Relaxed structures: PbNbO3

One point defect at a time was put into PbNbO3: O vacancy; Nb vacancy; Pb vacancy. The perfect cell has 40 atoms. Its lattice was held, and the atoms relaxed.

A neutral O vacancy in PbNbO3 (Pm-3m), 40-atom cell, relaxed in r2SCAN (VASP):
{"group": "P4/mmm", "cell": {"a": 8.117, "c": 8.117}, "sites": [["Nb", "2g", 0, 0, 0.2414], ["Nb", "2h", 0.5, 0.5, 0.2432], ["Nb", "4i", 0, 0.5, 0.2532], ["O", "1b", 0, 0, 0.5], ["O", "1c", 0.5, 0.5, 0], ["O", "1d", 0.5, 0.5, 0.5], ["O", "2e", 0, 0.5, 0.5], ["O", "2f", 0, 0.5, 0], ["O", "8s", 0, 0.2538, 0.2548], ["O", "8t", 0.2502, 0.5, 0.2609], ["Pb", "4j", 0.2211, 0.2211, 0], ["Pb", "4k", 0.2548, 0.2548, 0.5]]}

A neutral O vacancy in PbNbO3 (Pm-3m), 40-atom cell, relaxed in PBEsol (VASP):
{"group": "P4/mmm", "cell": {"a": 8.074, "c": 8.074}, "sites": [["Nb", "2g", 0, 0, 0.2502], ["Nb", "2h", 0.5, 0.5, 0.2426], ["Nb", "4i", 0, 0.5, 0.2529], ["O", "1b", 0, 0, 0.5], ["O", "1c", 0.5, 0.5, 0], ["O", "1d", 0.5, 0.5, 0.5], ["O", "2e", 0, 0.5, 0.5], ["O", "2f", 0, 0.5, 0], ["O", "8s", 0, 0.2524, 0.2539], ["O", "8t", 0.2504, 0.5, 0.2588], ["Pb", "4j", 0.2237, 0.2237, 0], ["Pb", "4k", 0.2594, 0.2594, 0.5]]}

A neutral Nb vacancy in PbNbO3 (Pm-3m), 40-atom cell, relaxed in r2SCAN (VASP):
{"group": "Pm-3m", "cell": {"a": 8.117}, "sites": [["Nb", "1b", 0.5, 0.5, 0.5], ["Nb", "3c", 0, 0.5, 0.5], ["Nb", "3d", 0, 0, 0.5], ["O", "6e", 0, 0, 0.2611], ["O", "6f", 0.2488, 0.5, 0.5], ["O", "12h", 0, 0.2511, 0.5], ["Pb", "8g", 0.2265, 0.2265, 0.2265]]}

A neutral Nb vacancy in PbNbO3 (Pm-3m), 40-atom cell, relaxed in PBEsol (VASP):
{"group": "Pm-3m", "cell": {"a": 8.074}, "sites": [["Nb", "1b", 0.5, 0.5, 0.5], ["Nb", "3c", 0, 0.5, 0.5], ["Nb", "3d", 0, 0, 0.5], ["O", "6e", 0, 0, 0.2591], ["O", "6f", 0.2486, 0.5, 0.5], ["O", "12h", 0, 0.2505, 0.5], ["Pb", "8g", 0.2257, 0.2257, 0.2257]]}

A neutral Pb vacancy in PbNbO3 (Pm-3m), 40-atom cell, relaxed in r2SCAN (VASP):
{"group": "Pm-3m", "cell": {"a": 8.117}, "sites": [["Nb", "8g", 0.2477, 0.2477, 0.2477], ["O", "12i", 0, 0.255, 0.255], ["O", "12j", 0.2501, 0.2501, 0.5], ["Pb", "1b", 0.5, 0.5, 0.5], ["Pb", "3c", 0, 0.5, 0.5], ["Pb", "3d", 0, 0, 0.5]]}

A neutral Pb vacancy in PbNbO3 (Pm-3m), 40-atom cell, relaxed in PBEsol (VASP):
{"group": "Pm-3m", "cell": {"a": 8.074}, "sites": [["Nb", "8g", 0.2479, 0.2479, 0.2479], ["O", "12i", 0, 0.2547, 0.2547], ["O", "12j", 0.2501, 0.2501, 0.5], ["Pb", "1b", 0.5, 0.5, 0.5], ["Pb", "3c", 0, 0.5, 0.5], ["Pb", "3d", 0, 0, 0.5]]}
